Relaxed structures: CaAuBi

Superlattices of CaAuBi and SrAuBi were built with (0001) interfaces. Each has n planes of Ca and then n of Sr, and n was varied. Each stands free: its atoms and lattice relaxed, so the two kinds of layer share one in-plane lattice. The two pure crystals are given unstrained, in the same structure.

SrCaAu2Bi2 (P3m1), 1 + 1 superlattice, relaxed in PBEsol (GPAW):
{"group": "P3m1", "cell": {"a": 4.807, "c": 8.023}, "sites": [["Au", "1b", "1/3", "2/3", 0.2067], ["Au", "1c", "2/3", "1/3", 0.6687], ["Bi", "1b", "1/3", "2/3", 0.7614], ["Bi", "1c", "2/3", "1/3", 0.2793], ["Ca", "1a", 0, 0, 0.4972], ["Sr", "1a", 0, 0, 0.9931]]}

SrCaAu2Bi2 (P3m1), 2 + 2 superlattice, relaxed in r2SCAN (VASP):
{"group": "P3m1", "cell": {"a": 4.828, "c": 16.67}, "sites": [["Au", "1b", "1/3", "2/3", 0.1076], ["Au", "1b", "1/3", "2/3", 0.5901], ["Au", "1c", "2/3", "1/3", 0.3687], ["Au", "1c", "2/3", "1/3", 0.8293], ["Bi", "1b", "1/3", "2/3", 0.3923], ["Bi", "1b", "1/3", "2/3", 0.8693], ["Bi", "1c", "2/3", "1/3", 0.128], ["Bi", "1c", "2/3", "1/3", 0.6337], ["Ca", "1a", 0, 0, 0.504], ["Ca", "1a", 0, 0, 0.7427], ["Sr", "1a", 0, 0, 0.251], ["Sr", "1a", 0, 0, 0.9895]]}

SrCaAu2Bi2 (P3m1), 2 + 2 superlattice, relaxed in PBEsol (GPAW):
{"group": "P3m1", "cell": {"a": 4.812, "c": 16.032}, "sites": [["Au", "1b", "1/3", "2/3", 0.1], ["Au", "1b", "1/3", "2/3", 0.588], ["Au", "1c", "2/3", "1/3", 0.361], ["Au", "1c", "2/3", "1/3", 0.8285], ["Bi", "1b", "1/3", "2/3", 0.3948], ["Bi", "1b", "1/3", "2/3", 0.8751], ["Bi", "1c", "2/3", "1/3", 0.1334], ["Bi", "1c", "2/3", "1/3", 0.6361], ["Ca", "1a", 0, 0, 0.5034], ["Ca", "1a", 0, 0, 0.7438], ["Sr", "1a", 0, 0, 0.251], ["Sr", "1a", 0, 0, 0.9914]]}

SrAuBi (P63mc), relaxed in r2SCAN (VASP):
{"group": "P6_3mc", "cell": {"a": 4.85, "c": 8.825}, "sites": [["Au", "2b", "1/3", "2/3", 0.22], ["Bi", "2b", "1/3", "2/3", 0.7453], ["Sr", "2a", 0, 0, 0.488]]}

SrAuBi (P63mc), relaxed in PBEsol (GPAW):
{"group": "P6_3mc", "cell": {"a": 4.82, "c": 8.525}, "sites": [["Au", "2b", "1/3", "2/3", 0.2068], ["Bi", "2b", "1/3", "2/3", 0.756], ["Sr", "2a", 0, 0, 0.4904]]}
